Crystal record: Hf4Zr3ScSi4Ge4 (Cm)

Hf4Zr3ScSi4Ge4 was derived from HfZrSiGe (Pmn21; itself made from ZrSi by substitution) by replacing 25% of the Zr by Sc in an ordered pattern.

How was it computed?
The geometry is from PBEsol (VASP, 500 eV cutoff) under symmetry constraints. Values from the machine-learned potential SevenNet-l3i5 follow a separate relaxation.

Computing times, on virtual CPUs of a shared server
Method | k-points | One run
PBEsol (VASP) | 5×5×5 | 2.5 min on 8 CPUs
SevenNet-l3i5 | n/a | under 1 s on 1 CPU
One run is the wall time to compute the 16-atom cell from scratch, at fixed geometry with those k-points, plus any analysis of its bands, orbitals and charges, which differs between methods.

The density of states is a broadened average over interpolated bands, and can be 20% or more from the value at the Fermi level itself.

What does the calculation predict?
Property | PBEsol | SevenNet-l3i5
Formation energy (eV/atom) | −0.875 | −0.793
Volume per atom (Å³) | 17.51 | 18.16
Bulk modulus (GPa) | n/a | 130
Density of states within 0.4 eV of E_F (states/eV per atom) | 0.33 | n/a

It has no band gap in PBEsol, and the states at the Fermi level are mainly Hf d and Zr d.

What is known of its stability?
At 0 K, SevenNet-l3i5 finds no imaginary vibration in a supercell of 64 atoms.

Where are the atoms?
data_Hf4Zr3ScSi4Ge4
_symmetry_space_group_name_H-M 'Cm'
_symmetry_Int_Tables_number 8
_cell_length_a 10.586
_cell_length_b 7.593
_cell_length_c 6.971
_cell_angle_alpha 90
_cell_angle_beta 90.09
_cell_angle_gamma 90
loop_
_atom_site_label
_atom_site_fract_x
_atom_site_fract_y
_atom_site_fract_z
Si1 0.4257 0.2495 0.7034
Si2 0.677 0 0.2976
Si3 0.176 0 0.298
Ge1 0.5723 0 0.7935
Ge2 0.0735 0 0.7928
Ge3 0.3222 0.2487 0.2056
Sc1 0.3141 0 0.9228
Zr1 0.8147 0 0.9223
Zr2 0.0644 0.2497 0.0784
Hf1 0.1866 0.2507 0.5695
Hf2 0.4379 0 0.4291
Hf3 0.9368 0 0.43